Relaxed structures: Mn3FeB3C

Biaxial strain was applied to Mn3FeB3C in the (001) plane. Positive strain is tensile. Indices refer to the conventional cell of the ordered crystal (Pm). The atoms and the rest of the lattice relaxed, so that the only stress is the imposed one.

Mn3FeB3C (Pm), spin-polarized, relaxed in PBEsol:
{"group": "Pm", "cell": {"a": 3.996, "b": 2.885, "c": 5.437, "beta": 90.79}, "sites": [["B", "1a", 0.2383, 0, 0.6408], ["B", "1b", 0.0026, 0.5, 0.7105], ["B", "1b", 0.7329, 0.5, 0.2097], ["C", "1a", 0.5175, 0, 0.14], ["Fe", "1b", 0.236, 0.5, 0.3555], ["Mn", "1a", 0.0114, 0, 0.9978], ["Mn", "1a", 0.7369, 0, 0.4954], ["Mn", "1b", 0.5056, 0.5, 0.8578]]}

Mn3FeB3C (Pm), spin-polarized, relaxed in HSE06 (doubtful):
{"group": "Pm", "cell": {"a": 4.263, "b": 2.864, "c": 5.866, "beta": 90.51}, "sites": [["B", "1a", 0.2351, 0, 0.6421], ["B", "1b", 0.0091, 0.5, 0.7075], ["B", "1b", 0.7057, 0.5, 0.2027], ["C", "1a", 0.5381, 0, 0.1441], ["Fe", "1b", 0.236, 0.5, 0.361], ["Mn", "1a", 0.0152, 0, 0.0081], ["Mn", "1a", 0.7432, 0, 0.4944], ["Mn", "1b", 0.4987, 0.5, 0.8476]]}

Mn3FeB3C (Pm), +0.8% biaxial strain in the (001) plane, spin-polarized, relaxed in PBEsol:
{"group": "Pm", "cell": {"a": 4.027, "b": 2.909, "c": 5.39, "beta": 90.7}, "sites": [["B", "1a", 0.2371, 0, 0.6405], ["B", "1b", 0.0031, 0.5, 0.71], ["B", "1b", 0.7337, 0.5, 0.2105], ["C", "1a", 0.5189, 0, 0.1404], ["Fe", "1b", 0.2376, 0.5, 0.3543], ["Mn", "1a", 0.0092, 0, 0.9979], ["Mn", "1a", 0.7375, 0, 0.4958], ["Mn", "1b", 0.5039, 0.5, 0.8582]]}

Mn3FeB3C (Pm), +0.8% biaxial strain in the (001) plane, spin-polarized, relaxed in HSE06 (doubtful):
{"group": "Pm", "cell": {"a": 4.301, "b": 2.888, "c": 5.851, "beta": 90.38}, "sites": [["B", "1a", 0.2339, 0, 0.6427], ["B", "1b", 0.0104, 0.5, 0.7068], ["B", "1b", 0.7048, 0.5, 0.2031], ["C", "1a", 0.5399, 0, 0.1447], ["Fe", "1b", 0.2369, 0.5, 0.3592], ["Mn", "1a", 0.014, 0, 0.0079], ["Mn", "1a", 0.7443, 0, 0.4956], ["Mn", "1b", 0.4971, 0.5, 0.8477]]}

Mn3FeB3C (Pm), +1.6% biaxial strain in the (001) plane, spin-polarized, relaxed in PBEsol:
{"group": "Pm", "cell": {"a": 4.059, "b": 2.932, "c": 5.345, "beta": 90.62}, "sites": [["B", "1a", 0.236, 0, 0.6402], ["B", "1b", 0.0037, 0.5, 0.7095], ["B", "1b", 0.7345, 0.5, 0.2112], ["C", "1a", 0.5203, 0, 0.1408], ["Fe", "1b", 0.2393, 0.5, 0.3532], ["Mn", "1a", 0.0068, 0, 0.9981], ["Mn", "1a", 0.7383, 0, 0.4962], ["Mn", "1b", 0.5022, 0.5, 0.8584]]}

Mn3FeB3C (Pm), +1.6% biaxial strain in the (001) plane, spin-polarized, relaxed in HSE06 (doubtful):
{"group": "Pm", "cell": {"a": 4.335, "b": 2.91, "c": 5.831, "beta": 90.29}, "sites": [["B", "1a", 0.2325, 0, 0.6429], ["B", "1b", 0.0118, 0.5, 0.7063], ["B", "1b", 0.7037, 0.5, 0.2032], ["C", "1a", 0.5421, 0, 0.145], ["Fe", "1b", 0.2375, 0.5, 0.3588], ["Mn", "1a", 0.0127, 0, 0.0079], ["Mn", "1a", 0.7455, 0, 0.4956], ["Mn", "1b", 0.4955, 0.5, 0.848]]}

Mn3FeB3C (Pm), +2.4% biaxial strain in the (001) plane, spin-polarized, relaxed in PBEsol:
{"group": "Pm", "cell": {"a": 4.091, "b": 2.955, "c": 5.301, "beta": 90.56}, "sites": [["B", "1a", 0.2348, 0, 0.6398], ["B", "1b", 0.0043, 0.5, 0.7091], ["B", "1b", 0.7353, 0.5, 0.2119], ["C", "1a", 0.5217, 0, 0.1412], ["Fe", "1b", 0.2411, 0.5, 0.3522], ["Mn", "1a", 0.0044, 0, 0.9984], ["Mn", "1a", 0.7391, 0, 0.4966], ["Mn", "1b", 0.5005, 0.5, 0.8585]]}

Mn3FeB3C (Pm), +2.4% biaxial strain in the (001) plane, spin-polarized, relaxed in HSE06 (doubtful):
{"group": "Pm", "cell": {"a": 4.369, "b": 2.933, "c": 5.815, "beta": 90.14}, "sites": [["B", "1a", 0.2308, 0, 0.643], ["B", "1b", 0.0135, 0.5, 0.7059], ["B", "1b", 0.7023, 0.5, 0.2034], ["C", "1a", 0.5444, 0, 0.1452], ["Fe", "1b", 0.2379, 0.5, 0.3585], ["Mn", "1a", 0.0115, 0, 0.008], ["Mn", "1a", 0.7469, 0, 0.4954], ["Mn", "1b", 0.4939, 0.5, 0.8483]]}

Mn3FeB3C (Pm), +2.4% biaxial strain in the (001) plane, other dimensions held, spin-polarized, relaxed in PBEsol:
{"group": "Pm", "cell": {"a": 4.091, "b": 2.955, "c": 5.437, "beta": 90.81}, "sites": [["B", "1a", 0.2352, 0, 0.6407], ["B", "1b", 0.0041, 0.5, 0.7099], ["B", "1b", 0.7327, 0.5, 0.2105], ["C", "1a", 0.5223, 0, 0.14], ["Fe", "1b", 0.2376, 0.5, 0.3551], ["Mn", "1a", 0.0085, 0, 0.9979], ["Mn", "1a", 0.7375, 0, 0.495], ["Mn", "1b", 0.5033, 0.5, 0.8585]]}

Mn3FeB3C (Pm), +2.4% biaxial strain in the (001) plane, other dimensions held, spin-polarized, relaxed in HSE06 (doubtful):
{"group": "Pm", "cell": {"a": 4.369, "b": 2.933, "c": 5.867, "beta": 90.53}, "sites": [["B", "1a", 0.2303, 0, 0.6433], ["B", "1b", 0.0138, 0.5, 0.7056], ["B", "1b", 0.7018, 0.5, 0.2035], ["C", "1a", 0.5443, 0, 0.1449], ["Fe", "1b", 0.2366, 0.5, 0.3594], ["Mn", "1a", 0.0127, 0, 0.0083], ["Mn", "1a", 0.7464, 0, 0.4949], ["Mn", "1b", 0.4952, 0.5, 0.8477]]}
